Relaxed structures: RuRhCo2

Films of RuRhCo2 with (110) faces were cut to different thicknesses. Each has the bulk's composition, and bare surfaces. The in-plane lattice was held at the bulk's, and all atoms relaxed.

RuRhCo2 (P4/mmm), spin-polarized, relaxed in PBE (GPAW):
{"group": "P4/mmm", "cell": {"a": 2.628, "c": 7.182}, "sites": [["Co", "2h", 0.5, 0.5, 0.2466], ["Rh", "1b", 0, 0, 0.5], ["Ru", "1a", 0, 0, 0]]}

The (110) surface of RuRhCo2 (P4/mmm), 3.7 Å film, spin-polarized, relaxed in PBE (GPAW):
8
Lattice="7.182 0 0 0 3.7171 0 0 0 14.8558" pbc="T T F"
Rh 3.591 1.859 6.442
Co 1.841 0 6.631
Co 5.341 0 6.631
Ru 0 1.859 6.619
Ru 0 0 8.237
Co 1.841 1.859 8.225
Co 5.341 1.859 8.225
Rh 3.591 0 8.414

The (110) surface of RuRhCo2 (P4/mmm), 5.6 Å film, spin-polarized, relaxed in PBE (GPAW):
12
Lattice="7.182 0 0 0 3.7171 0 0 0 16.7117" pbc="T T F"
Rh 3.591 1.859 6.46
Co 1.777 0 6.592
Co 5.405 0 6.592
Ru 0 1.859 6.554
Ru 0 0 8.356
Rh 3.591 0 8.356
Co 1.788 1.859 8.356
Co 5.394 1.859 8.356
Co 1.777 0 10.12
Co 5.405 0 10.12
Ru 0 1.859 10.157
Rh 3.591 1.859 10.252

The (110) surface of RuRhCo2 (P4/mmm), 7.4 Å film, spin-polarized, relaxed in PBE (GPAW):
16
Lattice="7.182 0 0 0 3.7171 0 0 0 18.5675" pbc="T T F"
Rh 3.591 1.859 6.474
Co 1.779 0 6.615
Co 5.403 0 6.615
Ru 0 1.859 6.574
Rh 3.591 0 8.342
Co 1.771 1.859 8.319
Co 5.411 1.859 8.319
Ru 0 0 8.352
Co 1.771 0 10.249
Co 5.411 0 10.249
Ru 0 1.859 10.216
Rh 3.591 1.859 10.226
Ru 0 0 11.994
Co 1.779 1.859 11.952
Co 5.403 1.859 11.952
Rh 3.591 0 12.094
